Relaxed structures: BaAl2O4

The amount of Br in BaAl2O4 was varied, by putting it in place of one O atom (5-fold site) in cells of 42 and 14 atoms. In each cell the atoms and the lattice relaxed.

BaAl2O4 (P6322), relaxed in HISS:
{"group": "P6_322", "cell": {"a": 5.187, "c": 8.852}, "sites": [["Al", "4f", "1/3", "2/3", 0.0542], ["Ba", "2b", 0, 0, 0.25], ["O", "2c", "1/3", "2/3", 0.25], ["O", "6g", 0, 0.355, 0.5]]}

Br substituting for O (5-fold site) in BaAl2O4 (P6322), 4.17% Br, spin-polarized, relaxed in HSE06:
{"group": "P321", "cell": {"a": 9.13, "c": 9.08}, "sites": [["Al", "2c", 0, 0, 0.2935], ["Al", "2d", "1/3", "2/3", 0.1844], ["Al", "2d", "1/3", "2/3", 0.7984], ["Al", "6g", 0.0012, 0.6571, 0.6898], ["Ba", "3e", 0, 0.3533, 0], ["Ba", "3f", 0, 0.3322, 0.5], ["Br", "1a", 0, 0, 0], ["O", "2d", "1/3", "2/3", 0.9915], ["O", "3f", 0, 0.6241, 0.5], ["O", "6g", 0.0931, 0.8747, 0.2827], ["O", "6g", 0.1195, 0.5744, 0.233], ["O", "6g", 0.2135, 0.7602, 0.7467]]}

Br substituting for O (5-fold site) in BaAl2O4 (P6322), 4.17% Br, spin-polarized, relaxed in PBEsol:
{"group": "P321", "cell": {"a": 9.089, "c": 9.045}, "sites": [["Al", "2c", 0, 0, 0.2916], ["Al", "2d", "1/3", "2/3", 0.1857], ["Al", "2d", "1/3", "2/3", 0.7977], ["Al", "6g", 0.0012, 0.6581, 0.6911], ["Ba", "3e", 0, 0.3519, 0], ["Ba", "3f", 0, 0.3338, 0.5], ["Br", "1a", 0, 0, 0], ["O", "2d", "1/3", "2/3", 0.9918], ["O", "3f", 0, 0.6258, 0.5], ["O", "6g", 0.0986, 0.8777, 0.28], ["O", "6g", 0.1171, 0.5695, 0.2336], ["O", "6g", 0.2161, 0.7655, 0.7468]]}

Br substituting for O (5-fold site) in BaAl2O4 (P6322), 4.17% Br, spin-polarized, relaxed in r2SCAN:
{"group": "P321", "cell": {"a": 9.117, "c": 9.075}, "sites": [["Al", "2c", 0, 0, 0.2921], ["Al", "2d", "1/3", "2/3", 0.1862], ["Al", "2d", "1/3", "2/3", 0.7995], ["Al", "6g", 0.0008, 0.658, 0.6905], ["Ba", "3e", 0, 0.3518, 0], ["Ba", "3f", 0, 0.334, 0.5], ["Br", "1a", 0, 0, 0], ["O", "2d", "1/3", "2/3", 0.9929], ["O", "3f", 0, 0.6288, 0.5], ["O", "6g", 0.0954, 0.8763, 0.2798], ["O", "6g", 0.1192, 0.5729, 0.2355], ["O", "6g", 0.2134, 0.7607, 0.7478]]}

Br substituting for O (5-fold site) in BaAl2O4 (P6322), 4.17% Br, spin-polarized, relaxed in HISS:
{"group": "P321", "cell": {"a": 9.095, "c": 9.04}, "sites": [["Al", "2c", 0, 0, 0.2943], ["Al", "2d", "1/3", "2/3", 0.1851], ["Al", "2d", "1/3", "2/3", 0.799], ["Al", "6g", 0.0011, 0.6574, 0.69], ["Ba", "3e", 0, 0.3523, 0], ["Ba", "3f", 0, 0.3331, 0.5], ["Br", "1a", 0, 0, 0], ["O", "2d", "1/3", "2/3", 0.9921], ["O", "3f", 0, 0.6261, 0.5], ["O", "6g", 0.093, 0.8749, 0.2823], ["O", "6g", 0.1197, 0.5745, 0.2341], ["O", "6g", 0.2133, 0.7599, 0.747]]}

Br substituting for O (5-fold site) in BaAl2O4 (P6322), 12.5% Br, spin-polarized, relaxed in HSE06 (doubtful: the result may have an error that comes from the set-up or the analysis):
14
Lattice="5.3364 0 -0.0001 -2.6682 4.622 0.0002 -0.0004 0.0008 10.7028" pbc="T T T"
Br -0.016 3.092 2.325
Ba 5.321 0.009 3.91
O 2.014 0.022 5.538
O 4.295 1.761 5.539
O 1.649 2.868 5.54
Al -0.015 3.091 6.066
Al 2.653 1.55 6.169
O 2.651 1.549 7.897
Ba 5.326 0.007 8.37
Al 2.656 1.547 9.667
O 3.315 0.001 10.113
O 0.988 1.749 10.118
O 3.666 2.891 10.114
Al -0.012 3.088 10.506

Br substituting for O (5-fold site) in BaAl2O4 (P6322), 12.5% Br, spin-polarized, relaxed in PBEsol (doubtful: the result may have an error that comes from the set-up or the analysis):
14
Lattice="5.3146 0.0013 0.0006 -2.6561 4.6017 -0.0027 0.0011 -0.0049 10.5567" pbc="T T T"
Br -0.011 3.071 2.337
Ba 5.302 0.002 3.799
O 1.97 0.017 5.438
O 4.298 1.72 5.43
O 1.662 2.884 5.439
Al -0.014 3.072 5.971
Al 2.645 1.539 6.061
O 2.653 1.539 7.794
Ba 5.3 0.004 8.23
Al 2.645 1.54 9.565
O 3.344 0.001 10.01
O 0.961 1.702 10.002
O 3.626 2.917 10.009
Al -0.013 3.073 10.388

Br substituting for O (5-fold site) in BaAl2O4 (P6322), 12.5% Br, spin-polarized, relaxed in HISS (doubtful: the result may have an error that comes from the set-up or the analysis):
14
Lattice="5.3172 -0.0014 -0.0013 -2.6598 4.6053 0.0019 -0.0028 0.0033 10.6347" pbc="T T T"
Br -0.016 3.079 2.325
Ba 5.3 0.01 3.864
O 2.006 0.02 5.505
O 4.281 1.751 5.51
O 1.642 2.857 5.505
Al -0.015 3.08 6.028
Al 2.642 1.544 6.125
O 2.636 1.544 7.847
Ba 5.302 0.01 8.298
Al 2.643 1.544 9.609
O 3.299 0.004 10.053
O 0.982 1.748 10.058
O 3.651 2.881 10.052
Al -0.016 3.08 10.441
